Relaxed structures: W2MoSi5C8

In W2MoSi5C8, every W atom was replaced by V or Ta. Each began in the structure of W2MoSi5C8, and the atoms and the lattice relaxed within its symmetry.

W2MoSi5C8 (R3m), relaxed in PBEsol (VASP):
{"group": "R3m", "cell": {"a": 3.089, "c": 65.249}, "sites": [["C", "3a", 0, 0, 0.0335], ["C", "3a", 0, 0, 0.1574], ["C", "3a", 0, 0, 0.2816], ["C", "3a", 0, 0, 0.4521], ["C", "3a", 0, 0, 0.5293], ["C", "3a", 0, 0, 0.6533], ["C", "3a", 0, 0, 0.7388], ["C", "3a", 0, 0, 0.901], ["Mo", "3a", 0, 0, 0.001], ["Si", "3a", 0, 0, 0.128], ["Si", "3a", 0, 0, 0.5], ["Si", "3a", 0, 0, 0.6236], ["Si", "3a", 0, 0, 0.7087], ["Si", "3a", 0, 0, 0.8718], ["W", "3a", 0, 0, 0.2491], ["W", "3a", 0, 0, 0.4198]]}

V2MoSi5C8 (R3m), relaxed in PBEsol (VASP):
{"group": "R3m", "cell": {"a": 3.084, "c": 63.337}, "sites": [["C", "3a", 0, 0, 0.0345], ["C", "3a", 0, 0, 0.1568], ["C", "3a", 0, 0, 0.2801], ["C", "3a", 0, 0, 0.4505], ["C", "3a", 0, 0, 0.5298], ["C", "3a", 0, 0, 0.6528], ["C", "3a", 0, 0, 0.741], ["C", "3a", 0, 0, 0.903], ["Mo", "3a", 0, 0, 0.0012], ["Si", "3a", 0, 0, 0.1266], ["Si", "3a", 0, 0, 0.4999], ["Si", "3a", 0, 0, 0.6221], ["Si", "3a", 0, 0, 0.7103], ["Si", "3a", 0, 0, 0.873], ["V", "3a", 0, 0, 0.2483], ["V", "3a", 0, 0, 0.419]]}

Ta2MoSi5C8 (R3m), relaxed in PBEsol (VASP):
{"group": "R3m", "cell": {"a": 3.138, "c": 65.041}, "sites": [["C", "3a", 0, 0, 0.099], ["C", "3a", 0, 0, 0.2614], ["C", "3a", 0, 0, 0.3463], ["C", "3a", 0, 0, 0.4707], ["C", "3a", 0, 0, 0.5477], ["C", "3a", 0, 0, 0.718], ["C", "3a", 0, 0, 0.8425], ["C", "3a", 0, 0, 0.9665], ["Mo", "3a", 0, 0, 0.9991], ["Si", "3a", 0, 0, 0.1281], ["Si", "3a", 0, 0, 0.2914], ["Si", "3a", 0, 0, 0.3764], ["Si", "3a", 0, 0, 0.5], ["Si", "3a", 0, 0, 0.872], ["Ta", "3a", 0, 0, 0.5808], ["Ta", "3a", 0, 0, 0.7512]]}
